Relaxed structures: LaGaO3

Films of LaGaO3 with (11-20) faces were cut to different thicknesses. Each has the bulk's composition, and bare surfaces. Indices refer to the conventional cell of the ordered crystal (R-3c). The in-plane lattice was held at the bulk's, and all atoms relaxed.

The (11-20) surface of LaGaO3 (R-3c), 5.6 Å film, relaxed in PBE (Quantum ESPRESSO):
20
Lattice="5.5303 0 0 -0.1388 7.8687 0 0 0 18.2133" pbc="T T F"
O 4.442 0.002 6.747
O 1.019 3.933 6.747
La -0.035 1.967 7.622
La -0.104 5.902 7.606
O 2.73 1.967 7.942
Ga 2.493 3.936 7.913
Ga 2.829 7.867 7.913
O 2.661 5.902 7.965
O 4.359 3.936 8.524
O 0.963 7.867 8.524
O 1.594 3.936 9.689
O 3.728 7.867 9.689
O -0.104 5.902 10.248
O -0.035 1.967 10.271
Ga 5.258 3.936 10.3
Ga 0.064 7.867 10.3
La 2.73 1.967 10.591
La 2.661 5.902 10.607
O 1.677 0.002 11.467
O 3.784 3.933 11.467

The (11-20) surface of LaGaO3 (R-3c), 8.4 Å film, relaxed in PBE (Quantum ESPRESSO):
30
Lattice="5.5303 0 0 -0.1388 7.8687 0 0 0 21.0129" pbc="T T F"
O 0.929 3.981 6.727
O 4.393 7.822 6.727
La -0.035 1.967 7.578
O 2.73 1.967 7.575
La -0.104 5.902 7.703
Ga 2.956 0.031 7.791
Ga 2.505 3.903 7.791
O 2.661 5.902 7.897
O 1.145 0.093 8.678
O 4.316 3.841 8.678
O 3.874 0.095 9.52
O 1.587 3.839 9.52
O -0.104 5.902 10.294
Ga 0 0 10.506
La 2.73 1.967 10.544
Ga -0.069 3.934 10.506
La 2.661 5.902 10.469
O -0.035 1.967 10.718
O 3.805 4.029 11.493
O 1.517 7.774 11.493
O 1.076 4.028 12.335
O 4.246 7.775 12.335
O 2.73 1.967 13.116
Ga 2.887 3.965 13.221
Ga 2.435 7.838 13.221
La -0.035 1.967 13.31
La -0.104 5.902 13.435
O 2.661 5.902 13.438
O 0.999 0.047 14.286
O 4.462 3.888 14.286

The (11-20) surface of LaGaO3 (R-3c), 11.2 Å film, relaxed in PBE (Quantum ESPRESSO):
40
Lattice="5.5303 0 0 -0.1388 7.8687 0 0 0 23.8125" pbc="T T F"
O 0.913 3.989 6.72
O 4.41 7.814 6.72
O 2.73 1.967 7.497
La -0.035 1.967 7.565
La -0.104 5.902 7.695
Ga 2.969 0.044 7.785
Ga 2.492 3.89 7.785
O 2.661 5.902 7.899
O 1.164 0.123 8.705
O 4.297 3.812 8.705
O 3.883 0.129 9.501
O 1.578 3.805 9.501
O -0.104 5.902 10.218
La 2.661 5.902 10.448
Ga 5.429 3.942 10.493
Ga -0.106 7.861 10.493
La 2.73 1.967 10.555
O -0.035 1.967 10.744
O 3.787 4.084 11.581
O 1.535 7.719 11.581
O 1.022 4.084 12.232
O 4.3 7.719 12.232
O 2.73 1.967 13.068
La -0.035 1.967 13.257
Ga 2.663 3.942 13.32
Ga 2.659 7.861 13.32
La -0.104 5.902 13.364
O 2.661 5.902 13.595
O 1.118 0.129 14.312
O 4.343 3.805 14.312
O 3.929 0.123 15.107
O 1.532 3.812 15.107
O -0.104 5.902 15.914
Ga 0.204 0.044 16.027
Ga 5.257 3.89 16.027
La 2.661 5.902 16.118
La 2.73 1.967 16.247
O -0.035 1.967 16.316
O 3.678 3.989 17.093
O 1.644 7.814 17.093
